Orthorhombic LuCoSi2O7 from first principles

The starting structure is that of GdMnGe2O7 (Cmme), with Mn replaced by Co, Gd replaced by Lu, and Ge replaced by Si. With the Lu_3 pseudopotential, Lu's bonds to O and F come out up to about 1% shorter than in all-electron runs with the same functional, and volumes up to 4% smaller.

VASP relaxed the atoms and the lattice in PBE+U, with PBE PAW potentials (O, Si, Co, Lu_3), a 520 eV cutoff, Gaussian smearing of 0.05 eV, U = 3.32 eV on Co d and 4×4×5 k-points along the computed cell's own vectors. r2SCAN was run once at that geometry, with no U, from the same starting spins. The spins are collinear and spin–orbit coupling is left out, so no moment has an orbital part. An atom's moment is the part within a sphere round it, so the atoms' moments needn't add up to the cell's. In a test, such moments on V to Ni lay typically 0.2 to 0.4 μB from measured ordered moments. In a test, a search of spin orders like the one below ended with antiparallel spins for three in four known antiferromagnets, and with parallel ones for seven in eight ferromagnets.

Computing times, on virtual CPUs of a shared Intel Xeon server
Method | k-points | Work | Runs | Total CPU time
PBE+U (VASP) | 4×4×5 | 1 cell of 22 atoms, relaxed | 19 | 31 h
r2SCAN (VASP) | 4×4×5 | 1 cell of 22 atoms, fixed geometry | 1 | 1.9 h
A total includes any relaxation, mostly from another method's geometry, and further runs for band edges, spin states, other properties or references, whose cells and meshes can differ.

The PBE+U formation energy is against the pure elements, each relaxed by the same method but with no U on Co. It includes the fitted corrections of Wang et al. (2021) that the Materials Project uses: −0.687 eV for each O and −1.638 eV for each Co. In a test on known compounds, such values lay typically 0.05 eV per atom from measured enthalpies, and over 0.18 in one case of ten. It doesn't show whether the crystal is stable against other compounds.

The crystal is orthorhombic (Cmme). Its 22-atom cell in POSCAR format:
LuCoSi2O7
1.0
3.8563 -6.5005 0
3.8563 6.5005 0
0 0 4.551
O Si Co Lu
14 4 2 2
Direct
0.25 0.75 0.3353
0.75 0.25 0.6647
0.3106 0.025 0.7542
0.1894 0.475 0.7542
0.475 0.1894 0.2458
0.025 0.3106 0.2458
0.4483 0.5517 0.2636
0.0517 0.9483 0.2636
0.9483 0.0517 0.7364
0.5517 0.4483 0.7364
0.525 0.8106 0.7542
0.975 0.6894 0.7542
0.6894 0.975 0.2458
0.8106 0.525 0.2458
0.1375 0.8625 0.5241
0.3625 0.6375 0.5241
0.6375 0.3625 0.4759
0.8625 0.1375 0.4759
0 0.5 0
0.5 0 0
0.75 0.75 0
0.25 0.25 0

Spin moments in μB, in the same order of atoms:
PBE+U: 0.00 0.00 0.01 −0.01 0.01 −0.01 0.00 0.00 0.00 0.00 0.01 −0.01 0.01 −0.01 0.00 0.00 0.00 0.00 1.95 −1.95 0.00 0.00
r2SCAN: 0.00 0.00 0.00 0.00 0.00 0.00 0.00 0.00 0.00 0.00 0.00 0.00 0.00 0.00 0.00 0.00 0.00 0.00 1.87 −1.87 0.00 0.00

Net spin moment of the 22-atom cell: PBE+U gives 0.00 μB, r2SCAN gives 0.00 μB
Formation energy: PBE+U gives −2.928 eV/atom
Volume: PBE+U gives 10.37 Å³ per atom

In PBE+U the state given has antiparallel spins that cancel, and a gap at the computed k-points. Its spins started with sizes of 0.6 μB on Co. The crystal was first relaxed from a start with parallel spins, and one other pattern of signs was then tried at that geometry. That lay 4 meV per atom of Co below the first state, so it was relaxed in its turn and is the one given. The first had parallel spins, with a net moment of 4.00 μB for this cell. So small a difference leaves the true order open. The same was done from high starting moments on Co, which ended 6 meV per atom higher, with up to 2.9 μB on Co. The relaxation kept the symmetry of the atoms and their starting spins. Any distortions of under 0.02 Å were then averaged out.